Relaxed structures: NbAlN2

Biaxial strain was applied to NbAlN2 in the (0001) plane. Positive strain is tensile. Indices refer to the conventional cell of the ordered crystal (P-3m1). The atoms and the rest of the lattice relaxed, so that the only stress is the imposed one.

NbAlN2 (P-3m1), relaxed in PBE (our DFT code):
{"group": "P-3m1", "cell": {"a": 2.907, "c": 5.354}, "sites": [["Al", "1a", 0, 0, 0], ["N", "2d", "1/3", "2/3", 0.7815], ["Nb", "1b", 0, 0, 0.5]]}

NbAlN2 (P-3m1), relaxed in LDA (Quantum ESPRESSO):
{"group": "P-3m1", "cell": {"a": 2.864, "c": 5.283}, "sites": [["Al", "1a", 0, 0, 0], ["N", "2d", "1/3", "2/3", 0.7808], ["Nb", "1b", 0, 0, 0.5]]}

NbAlN2 (P-3m1), relaxed in r2SCAN (our DFT code):
{"group": "P-3m1", "cell": {"a": 2.89, "c": 5.334}, "sites": [["Al", "1a", 0, 0, 0], ["N", "2d", "1/3", "2/3", 0.783], ["Nb", "1b", 0, 0, 0.5]]}

NbAlN2 (P-3m1), -2.4% biaxial strain in the (0001) plane, relaxed in PBE (our DFT code):
{"group": "P-3m1", "cell": {"a": 2.837, "c": 5.393}, "sites": [["Al", "1a", 0, 0, 0], ["N", "2d", "1/3", "2/3", 0.7819], ["Nb", "1b", 0, 0, 0.5]]}

NbAlN2 (P-3m1), -2.4% biaxial strain in the (0001) plane, relaxed in LDA (Quantum ESPRESSO):
{"group": "P-3m1", "cell": {"a": 2.795, "c": 5.325}, "sites": [["Al", "1a", 0, 0, 0], ["N", "2d", "1/3", "2/3", 0.7813], ["Nb", "1b", 0, 0, 0.5]]}

NbAlN2 (P-3m1), -2.4% biaxial strain in the (0001) plane, relaxed in r2SCAN (our DFT code):
{"group": "P-3m1", "cell": {"a": 2.821, "c": 5.372}, "sites": [["Al", "1a", 0, 0, 0], ["N", "2d", "1/3", "2/3", 0.7834], ["Nb", "1b", 0, 0, 0.5]]}

NbAlN2 (P-3m1), -1.2% biaxial strain in the (0001) plane, relaxed in PBE (our DFT code):
{"group": "P-3m1", "cell": {"a": 2.872, "c": 5.374}, "sites": [["Al", "1a", 0, 0, 0], ["N", "2d", "1/3", "2/3", 0.7817], ["Nb", "1b", 0, 0, 0.5]]}

NbAlN2 (P-3m1), -1.2% biaxial strain in the (0001) plane, relaxed in LDA (Quantum ESPRESSO):
{"group": "P-3m1", "cell": {"a": 2.829, "c": 5.304}, "sites": [["Al", "1a", 0, 0, 0], ["N", "2d", "1/3", "2/3", 0.7811], ["Nb", "1b", 0, 0, 0.5]]}

NbAlN2 (P-3m1), -1.2% biaxial strain in the (0001) plane, relaxed in r2SCAN (our DFT code):
{"group": "P-3m1", "cell": {"a": 2.855, "c": 5.353}, "sites": [["Al", "1a", 0, 0, 0], ["N", "2d", "1/3", "2/3", 0.7832], ["Nb", "1b", 0, 0, 0.5]]}

NbAlN2 (P-3m1), +1.2% biaxial strain in the (0001) plane, relaxed in PBE (our DFT code):
{"group": "P-3m1", "cell": {"a": 2.942, "c": 5.335}, "sites": [["Al", "1a", 0, 0, 0], ["N", "2d", "1/3", "2/3", 0.7812], ["Nb", "1b", 0, 0, 0.5]]}

NbAlN2 (P-3m1), +1.2% biaxial strain in the (0001) plane, relaxed in LDA (Quantum ESPRESSO):
{"group": "P-3m1", "cell": {"a": 2.898, "c": 5.262}, "sites": [["Al", "1a", 0, 0, 0], ["N", "2d", "1/3", "2/3", 0.7805], ["Nb", "1b", 0, 0, 0.5]]}

NbAlN2 (P-3m1), +1.2% biaxial strain in the (0001) plane, relaxed in r2SCAN (our DFT code):
{"group": "P-3m1", "cell": {"a": 2.925, "c": 5.314}, "sites": [["Al", "1a", 0, 0, 0], ["N", "2d", "1/3", "2/3", 0.7827], ["Nb", "1b", 0, 0, 0.5]]}

NbAlN2 (P-3m1), +2.4% biaxial strain in the (0001) plane, relaxed in PBE (our DFT code):
{"group": "P-3m1", "cell": {"a": 2.977, "c": 5.315}, "sites": [["Al", "1a", 0, 0, 0], ["N", "2d", "1/3", "2/3", 0.7808], ["Nb", "1b", 0, 0, 0.5]]}

NbAlN2 (P-3m1), +2.4% biaxial strain in the (0001) plane, relaxed in LDA (Quantum ESPRESSO):
{"group": "P-3m1", "cell": {"a": 2.932, "c": 5.241}, "sites": [["Al", "1a", 0, 0, 0], ["N", "2d", "1/3", "2/3", 0.7801], ["Nb", "1b", 0, 0, 0.5]]}

NbAlN2 (P-3m1), +2.4% biaxial strain in the (0001) plane, relaxed in r2SCAN (our DFT code):
{"group": "P-3m1", "cell": {"a": 2.959, "c": 5.294}, "sites": [["Al", "1a", 0, 0, 0], ["N", "2d", "1/3", "2/3", 0.7823], ["Nb", "1b", 0, 0, 0.5]]}

NbAlN2 (P-3m1), +2.4% biaxial strain in the (0001) plane, other dimensions held, relaxed in PBE (our DFT code):
{"group": "P-3m1", "cell": {"a": 2.977, "c": 5.354}, "sites": [["Al", "1a", 0, 0, 0], ["N", "2d", "1/3", "2/3", 0.7806], ["Nb", "1b", 0, 0, 0.5]]}

NbAlN2 (P-3m1), +2.4% biaxial strain in the (0001) plane, other dimensions held, relaxed in LDA (Quantum ESPRESSO):
{"group": "P-3m1", "cell": {"a": 2.932, "c": 5.283}, "sites": [["Al", "1a", 0, 0, 0], ["N", "2d", "1/3", "2/3", 0.7798], ["Nb", "1b", 0, 0, 0.5]]}

NbAlN2 (P-3m1), +2.4% biaxial strain in the (0001) plane, other dimensions held, relaxed in r2SCAN (our DFT code):
{"group": "P-3m1", "cell": {"a": 2.959, "c": 5.334}, "sites": [["Al", "1a", 0, 0, 0], ["N", "2d", "1/3", "2/3", 0.7821], ["Nb", "1b", 0, 0, 0.5]]}
